Relaxed structures: SiC

In SiC, one C atom in 20 (site 5 of 5) was replaced by Se or Br. All runs used one cell of 40 atoms, in which the atoms and the lattice relaxed.

SiC (P3m1), relaxed in r2SCAN-L (VASP):
{"group": "P3m1", "cell": {"a": 3.077, "c": 12.594}, "sites": [["C", "1a", 0, 0, 0.1498], ["C", "1a", 0, 0, 0.5508], ["C", "1b", "1/3", "2/3", 0.3503], ["C", "1b", "1/3", "2/3", 0.7504], ["C", "1c", "2/3", "1/3", 0.9502], ["Si", "1a", 0, 0, 0.4005], ["Si", "1a", 0, 0, 0.9999], ["Si", "1b", "1/3", "2/3", 0.2], ["Si", "1b", "1/3", "2/3", 0.6006], ["Si", "1c", "2/3", "1/3", 0.8002]]}

Se substituting for C (site 5 of 5) in SiC (P3m1), 1 in 20, relaxed in r2SCAN (VASP):
{"group": "P3m1", "cell": {"a": 6.225, "c": 12.753}, "sites": [["C", "1b", "1/3", "2/3", 0.3534], ["C", "1b", "1/3", "2/3", 0.7492], ["C", "1c", "2/3", "1/3", 0.1494], ["C", "1c", "2/3", "1/3", 0.5477], ["C", "3d", 0.1667, 0.3334, 0.5497], ["C", "3d", 0.1667, 0.3334, 0.1568], ["C", "3d", 0.3339, 0.1669, 0.3511], ["C", "3d", 0.3371, 0.1685, 0.7451], ["C", "3d", 0.5049, 0.0099, 0.9458], ["Se", "1a", 0, 0, 0.9554], ["Si", "1a", 0, 0, 0.7785], ["Si", "1b", "1/3", "2/3", 0.2046], ["Si", "1b", "1/3", "2/3", 0.5991], ["Si", "1c", "2/3", "1/3", 0.3993], ["Si", "1c", "2/3", "1/3", 0.9982], ["Si", "3d", 0.1669, 0.3338, 0.4003], ["Si", "3d", 0.2054, 0.4108, 0.0131], ["Si", "3d", 0.3332, 0.1666, 0.2017], ["Si", "3d", 0.3356, 0.1678, 0.5964], ["Si", "3d", 0.5, 0, 0.7984]]}

Se substituting for C (site 5 of 5) in SiC (P3m1), 1 in 20, relaxed in PBEsol (VASP):
{"group": "P3m1", "cell": {"a": 6.23, "c": 12.761}, "sites": [["C", "1b", "1/3", "2/3", 0.3536], ["C", "1b", "1/3", "2/3", 0.7491], ["C", "1c", "2/3", "1/3", 0.1495], ["C", "1c", "2/3", "1/3", 0.5476], ["C", "3d", 0.1667, 0.3333, 0.1569], ["C", "3d", 0.1667, 0.3334, 0.5498], ["C", "3d", 0.3338, 0.1669, 0.3512], ["C", "3d", 0.3376, 0.1688, 0.7451], ["C", "3d", 0.5049, 0.0097, 0.9458], ["Se", "1a", 0, 0, 0.9553], ["Si", "1a", 0, 0, 0.7775], ["Si", "1b", "1/3", "2/3", 0.2049], ["Si", "1b", "1/3", "2/3", 0.5992], ["Si", "1c", "2/3", "1/3", 0.3992], ["Si", "1c", "2/3", "1/3", 0.9984], ["Si", "3d", 0.1669, 0.3337, 0.4003], ["Si", "3d", 0.2048, 0.4096, 0.0132], ["Si", "3d", 0.3334, 0.1667, 0.2018], ["Si", "3d", 0.3356, 0.1678, 0.5964], ["Si", "3d", 0.5001, 0.0001, 0.7984]]}

Se substituting for C (site 5 of 5) in SiC (P3m1), 1 in 20, relaxed in r2SCAN-L (VASP):
{"group": "P3m1", "cell": {"a": 6.225, "c": 12.763}, "sites": [["C", "1b", "1/3", "2/3", 0.3538], ["C", "1b", "1/3", "2/3", 0.7492], ["C", "1c", "2/3", "1/3", 0.1492], ["C", "1c", "2/3", "1/3", 0.5476], ["C", "3d", 0.1666, 0.3333, 0.5498], ["C", "3d", 0.167, 0.334, 0.1568], ["C", "3d", 0.3338, 0.1669, 0.351], ["C", "3d", 0.3372, 0.1686, 0.7451], ["C", "3d", 0.5051, 0.0102, 0.9456], ["Se", "1a", 0, 0, 0.9554], ["Si", "1a", 0, 0, 0.7786], ["Si", "1b", "1/3", "2/3", 0.2056], ["Si", "1b", "1/3", "2/3", 0.5992], ["Si", "1c", "2/3", "1/3", 0.3992], ["Si", "1c", "2/3", "1/3", 0.9981], ["Si", "3d", 0.1668, 0.3336, 0.4005], ["Si", "3d", 0.2057, 0.4114, 0.013], ["Si", "3d", 0.3332, 0.1666, 0.2015], ["Si", "3d", 0.3356, 0.1678, 0.5966], ["Si", "3d", 0.5, 0.0001, 0.7984]]}

Br substituting for C (site 5 of 5) in SiC (P3m1), 1 in 20, relaxed in r2SCAN (VASP):
{"group": "P3m1", "cell": {"a": 6.23, "c": 12.783}, "sites": [["Br", "1a", 0, 0, 0.9488], ["C", "1b", "1/3", "2/3", 0.353], ["C", "1b", "1/3", "2/3", 0.7501], ["C", "1c", "2/3", "1/3", 0.1505], ["C", "1c", "2/3", "1/3", 0.5475], ["C", "3d", 0.1662, 0.3323, 0.1569], ["C", "3d", 0.1678, 0.3355, 0.5497], ["C", "3d", 0.3335, 0.1668, 0.3513], ["C", "3d", 0.342, 0.171, 0.7463], ["C", "3d", 0.5048, 0.0095, 0.9477], ["Si", "1a", 0, 0, 0.7539], ["Si", "1b", "1/3", "2/3", 0.2062], ["Si", "1b", "1/3", "2/3", 0.5991], ["Si", "1c", "2/3", "1/3", 0.0005], ["Si", "1c", "2/3", "1/3", 0.4003], ["Si", "3d", 0.1671, 0.3342, 0.4012], ["Si", "3d", 0.2084, 0.4168, 0.0157], ["Si", "3d", 0.3338, 0.1669, 0.5969], ["Si", "3d", 0.334, 0.167, 0.2028], ["Si", "3d", 0.5005, 0.001, 0.7984]]}

Br substituting for C (site 5 of 5) in SiC (P3m1), 1 in 20, relaxed in PBEsol (VASP):
{"group": "P3m1", "cell": {"a": 6.235, "c": 12.781}, "sites": [["Br", "1a", 0, 0, 0.9482], ["C", "1b", "1/3", "2/3", 0.3534], ["C", "1b", "1/3", "2/3", 0.75], ["C", "1c", "2/3", "1/3", 0.1505], ["C", "1c", "2/3", "1/3", 0.5474], ["C", "3d", 0.1661, 0.3322, 0.1569], ["C", "3d", 0.1674, 0.3348, 0.55], ["C", "3d", 0.3334, 0.1667, 0.3514], ["C", "3d", 0.3416, 0.1708, 0.7461], ["C", "3d", 0.5048, 0.0095, 0.9474], ["Si", "1a", 0, 0, 0.7567], ["Si", "1b", "1/3", "2/3", 0.2064], ["Si", "1b", "1/3", "2/3", 0.5994], ["Si", "1c", "2/3", "1/3", 0.0006], ["Si", "1c", "2/3", "1/3", 0.3998], ["Si", "3d", 0.167, 0.3339, 0.4012], ["Si", "3d", 0.2078, 0.4155, 0.0156], ["Si", "3d", 0.3344, 0.1672, 0.2026], ["Si", "3d", 0.3349, 0.1674, 0.5966], ["Si", "3d", 0.5001, 0.0002, 0.7983]]}

Br substituting for C (site 5 of 5) in SiC (P3m1), 1 in 20, relaxed in r2SCAN-L (VASP):
{"group": "P3m1", "cell": {"a": 6.231, "c": 12.796}, "sites": [["Br", "1a", 0, 0, 0.9487], ["C", "1b", "1/3", "2/3", 0.3535], ["C", "1b", "1/3", "2/3", 0.7501], ["C", "1c", "2/3", "1/3", 0.1503], ["C", "1c", "2/3", "1/3", 0.5473], ["C", "3d", 0.1665, 0.3329, 0.1569], ["C", "3d", 0.1677, 0.3353, 0.5498], ["C", "3d", 0.3335, 0.1667, 0.3512], ["C", "3d", 0.3424, 0.1712, 0.7462], ["C", "3d", 0.5049, 0.0098, 0.9476], ["Si", "1a", 0, 0, 0.7535], ["Si", "1b", "1/3", "2/3", 0.2072], ["Si", "1b", "1/3", "2/3", 0.5992], ["Si", "1c", "2/3", "1/3", 0.0004], ["Si", "1c", "2/3", "1/3", 0.4002], ["Si", "3d", 0.167, 0.334, 0.4014], ["Si", "3d", 0.2087, 0.4174, 0.0157], ["Si", "3d", 0.3339, 0.167, 0.2026], ["Si", "3d", 0.3342, 0.1671, 0.597], ["Si", "3d", 0.5005, 0.001, 0.7985]]}
